Computed properties of GaTaC2 (P63mc)

GaTaC2 was derived from GaVC2 (P63mc; itself made from SiC by substitution) by replacing V by Ta.

PBEsol: plane-wave DFT (VASP), gave the structure
PBEsol+SOC: plane-wave DFT (GPAW), at the PBEsol geometry
PET-OMat-S: machine-learned potential, relaxed for itself
rSCAN: meta-GGA DFT (GPAW), at the PBEsol geometry

Computing times, on virtual CPUs of a shared server
Method | k-points | One run
PBEsol (VASP) | 9×9×3 | not given
PBEsol+SOC (GPAW) | 9×9×3 | 70 s on 2 CPUs
rSCAN (GPAW) | 9×9×3 | 1.8 min on 2 CPUs
PET-OMat-S | n/a | under 1 s on 1 CPU
One run is the wall time to compute the 8-atom cell from scratch, at fixed geometry with those k-points, plus any analysis of its bands, orbitals and charges, which differs between methods.

The formation energy's elemental references include diamond-cubic C. In PBEsol, the valence edge lies off the points of symmetry and was only roughly located, which at times puts the hole mass 10% or more off.

The crystal is hexagonal (P63mc). Its primitive cell in fractional coordinates:
a, b, c = 3.44, 3.44, 10.269 Å; α, β, γ = 90°, 90°, 120°
C 0.6667 0.3333 0.7435
C 0.3333 0.6667 0.2435
C 0 0 0.4955
C 0 0 0.9955
Ta 0 0 0.69
Ta 0 0 0.19
Ga 0.6667 0.3333 0.9471
Ga 0.3333 0.6667 0.4471

Ta has 4 C at 2.00 to 2.06 Å; Ga has 4 C at 2.05 to 2.09 Å.

Property | Method and value
Band gap (eV) | PBEsol gives 0.57, PBEsol+SOC gives 0.40, rSCAN gives 0.77
Formation energy (eV/atom) | PBEsol gives 0.278, PET-OMat-S gives 0.245
Volume per atom (Å³) | PBEsol gives 13.16, PET-OMat-S gives 13.58
Bulk modulus (GPa) | PET-OMat-S gives 152
Harmonic-mean electron mass (m_e) | PBEsol gives 0.407, rSCAN gives 0.405
Harmonic-mean hole mass (m_e) | PBEsol gives 0.97, rSCAN gives 0.98

In PBEsol the gap is indirect; the valence edge is mainly C p; the conduction edge is mainly Ta d.

At 0 K, PET-OMat-S finds no imaginary vibration in a supercell of 32 atoms. In PBEsol it is unstable against its elements.